Relaxed structures: Sb

In pure Sb, one Sb atom in 32 was replaced by Li or Mg. All runs used one cell of 32 atoms, in which the atoms and the lattice relaxed.

Li substituting for Sb in Sb (R-3m), 1 in 32, relaxed in r2SCAN:
{"group": "R3m", "cell": {"a": 17.182, "c": 11.777}, "sites": [["Li", "3a", 0, 0, 0.7601], ["Sb", "3a", 0, 0, 0.2332], ["Sb", "9b", 0.0037, 0.5019, 0.7628], ["Sb", "9b", 0.0797, 0.1595, 0.8944], ["Sb", "9b", 0.0837, 0.1675, 0.4352], ["Sb", "9b", 0.1662, 0.0831, 0.1034], ["Sb", "9b", 0.1672, 0.3343, 0.5655], ["Sb", "9b", 0.1682, 0.0841, 0.562], ["Sb", "18c", 0.0012, 0.2496, 0.232], ["Sb", "18c", 0.0027, 0.2497, 0.7741]]}

Li substituting for Sb in Sb (R-3m), 1 in 32, relaxed in PBEsol:
{"group": "R3m", "cell": {"a": 17.105, "c": 11.127}, "sites": [["Li", "3a", 0, 0, 0.741], ["Sb", "3a", 0, 0, 0.2403], ["Sb", "9b", 0.0059, 0.5029, 0.756], ["Sb", "9b", 0.0777, 0.1554, 0.8966], ["Sb", "9b", 0.0834, 0.1668, 0.4331], ["Sb", "9b", 0.1664, 0.0832, 0.1002], ["Sb", "9b", 0.1672, 0.3344, 0.5716], ["Sb", "9b", 0.1706, 0.0853, 0.5685], ["Sb", "18c", 0.0014, 0.2502, 0.2382], ["Sb", "18c", 0.0024, 0.2495, 0.7687]]}

Li substituting for Sb in Sb (R-3m), 1 in 32, relaxed in HSE06:
{"group": "R3m", "cell": {"a": 17.074, "c": 11.704}, "sites": [["Li", "3a", 0, 0, 0.7594], ["Sb", "3a", 0, 0, 0.2332], ["Sb", "9b", 0.0038, 0.5019, 0.7625], ["Sb", "9b", 0.0793, 0.1586, 0.8944], ["Sb", "9b", 0.0837, 0.1673, 0.4355], ["Sb", "9b", 0.1662, 0.0831, 0.1032], ["Sb", "9b", 0.1672, 0.3344, 0.5654], ["Sb", "9b", 0.1686, 0.0843, 0.5626], ["Sb", "18c", 0.0013, 0.2497, 0.2322], ["Sb", "18c", 0.0028, 0.2497, 0.7739]]}

Li substituting for Sb in Sb (R-3m), 1 in 32, relaxed in HSE12s:
{"group": "R3m", "cell": {"a": 17.07, "c": 11.703}, "sites": [["Li", "3a", 0, 0, 0.7604], ["Sb", "3a", 0, 0, 0.2329], ["Sb", "9b", 0.0037, 0.5018, 0.7629], ["Sb", "9b", 0.0796, 0.1591, 0.8944], ["Sb", "9b", 0.0837, 0.1674, 0.4356], ["Sb", "9b", 0.1662, 0.0831, 0.1033], ["Sb", "9b", 0.1672, 0.3344, 0.5651], ["Sb", "9b", 0.1685, 0.0842, 0.5623], ["Sb", "18c", 0.0013, 0.2497, 0.2318], ["Sb", "18c", 0.0028, 0.2498, 0.7741]]}

Mg substituting for Sb in Sb (R-3m), 1 in 32, relaxed in r2SCAN:
{"group": "R3m", "cell": {"a": 17.245, "c": 11.728}, "sites": [["Mg", "3a", 0, 0, 0.7633], ["Sb", "3a", 0, 0, 0.2314], ["Sb", "9b", 0.0011, 0.5006, 0.7663], ["Sb", "9b", 0.0825, 0.165, 0.8941], ["Sb", "9b", 0.0835, 0.1671, 0.4354], ["Sb", "9b", 0.1642, 0.0821, 0.5659], ["Sb", "9b", 0.1661, 0.083, 0.1017], ["Sb", "9b", 0.1668, 0.3337, 0.5651], ["Sb", "18c", 0.0011, 0.2493, 0.2316], ["Sb", "18c", 0.0021, 0.2514, 0.7718]]}

Mg substituting for Sb in Sb (R-3m), 1 in 32, relaxed in PBEsol:
{"group": "R3m", "cell": {"a": 17.178, "c": 11.097}, "sites": [["Mg", "3a", 0, 0, 0.7514], ["Sb", "3a", 0, 0, 0.2385], ["Sb", "9b", 0.0034, 0.5017, 0.7583], ["Sb", "9b", 0.0816, 0.1633, 0.8991], ["Sb", "9b", 0.0834, 0.1668, 0.4321], ["Sb", "9b", 0.166, 0.083, 0.0981], ["Sb", "9b", 0.1665, 0.0832, 0.5707], ["Sb", "9b", 0.1668, 0.3336, 0.571], ["Sb", "18c", 0.0013, 0.2496, 0.2369], ["Sb", "18c", 0.0018, 0.251, 0.7668]]}

Mg substituting for Sb in Sb (R-3m), 1 in 32, relaxed in HSE06:
{"group": "R3m", "cell": {"a": 17.142, "c": 11.672}, "sites": [["Mg", "3a", 0, 0, 0.7645], ["Sb", "3a", 0, 0, 0.2315], ["Sb", "9b", 0.0011, 0.5005, 0.7659], ["Sb", "9b", 0.0827, 0.1654, 0.8951], ["Sb", "9b", 0.0835, 0.167, 0.4354], ["Sb", "9b", 0.1646, 0.0823, 0.5657], ["Sb", "9b", 0.1661, 0.0831, 0.1016], ["Sb", "9b", 0.1668, 0.3337, 0.565], ["Sb", "18c", 0.0012, 0.2495, 0.2314], ["Sb", "18c", 0.0021, 0.2513, 0.7716]]}

Mg substituting for Sb in Sb (R-3m), 1 in 32, relaxed in HSE12s:
{"group": "R3m", "cell": {"a": 17.137, "c": 11.671}, "sites": [["Mg", "3a", 0, 0, 0.7652], ["Sb", "3a", 0, 0, 0.2311], ["Sb", "9b", 0.001, 0.5005, 0.7663], ["Sb", "9b", 0.0828, 0.1657, 0.895], ["Sb", "9b", 0.0835, 0.167, 0.4355], ["Sb", "9b", 0.1645, 0.0823, 0.5654], ["Sb", "9b", 0.1661, 0.0831, 0.1018], ["Sb", "9b", 0.1668, 0.3337, 0.5647], ["Sb", "18c", 0.0012, 0.2495, 0.2312], ["Sb", "18c", 0.0021, 0.2513, 0.7718]]}
